Relaxed structures: GaP

In GaP, one Ga atom in 16 was replaced by Er or Pb. All runs used one cell of 32 atoms, in which the atoms and the lattice relaxed.

Pb substituting for Ga in GaP (F-43m), 1 in 16, relaxed in PBE (VASP):
{"group": "I-43m", "cell": {"a": 11.122}, "sites": [["Ga", "6b", 0, 0, 0.5], ["Ga", "24g", 0.0002, 0.2537, 0.7463], ["P", "8c", 0.139, 0.139, 0.861], ["P", "24g", 0.123, 0.123, 0.3746], ["Pb", "2a", 0, 0, 0]]}
